Computed properties of W2Sn2S5Te3 (P3m1)

The starting structure is that of WS2 (P6_3/mmc), with 3/8 of the S replaced by Te and 1/2 of the W replaced by Sn in one ordered arrangement.

The geometry is from r2SCAN+D3(BJ) (VASP, 450 eV cutoff) under symmetry constraints. Values from rev-vdW-DF2 (VASP) follow a separate relaxation.

Computing times, on virtual CPUs of a shared Intel Xeon server
Method | k-points | One run
r2SCAN+D3(BJ) (VASP) | 10×10×1 | not given
r2SCAN+D3(BJ) (GPAW) | 10×10×1 | 2.5 min on 8 CPUs
rev-vdW-DF2 (VASP) | 10×10×1 | not given
LAK (VASP) | 10×10×1 | not given
One run is the wall time to compute the 12-atom cell from scratch, at fixed geometry with those k-points, plus any analysis of its bands, orbitals and charges, which differs between methods.

A machine-learned potential finds that this structure, once disturbed, distorts and gains at least 19 meV per atom. The formation energy's elemental references include the S8 molecule. The density of states is a broadened average over interpolated bands, and can be 20% or more from the value at the Fermi level itself. The k-mesh alone can make changes of about 3% in the density of states, so its trend here is hardly resolved.

Method | Formation energy (eV/atom) | Volume per atom (Å³) | Density of states within 0.4 eV of E_F (states/eV per atom)
r2SCAN+D3(BJ) | −0.306 | 22.76 | 0.22
rev-vdW-DF2 | −0.319 | 22.73 | 0.27

It has no band gap in r2SCAN+D3(BJ).

data_W2Sn2S5Te3
_symmetry_space_group_name_H-M 'P3m1'
_symmetry_Int_Tables_number 156
_cell_length_a 3.372
_cell_length_b 3.372
_cell_length_c 27.725
_cell_angle_alpha 90
_cell_angle_beta 90
_cell_angle_gamma 120
loop_
_atom_site_label
_atom_site_fract_x
_atom_site_fract_y
_atom_site_fract_z
S1 0.3333 0.6667 0.3128
S2 0.6667 0.3333 0.0886
S3 0.6667 0.3333 0.2062
S4 0.6667 0.3333 0.552
S5 0.6667 0.3333 0.66
Sn1 0.3333 0.6667 0.1477
Sn2 0.6667 0.3333 0.8769
Te1 0.3333 0.6667 0.4336
Te2 0.3333 0.6667 0.7818
Te3 0.3333 0.6667 0.9692
W1 0.6667 0.3333 0.3655
W2 0.3333 0.6667 0.6059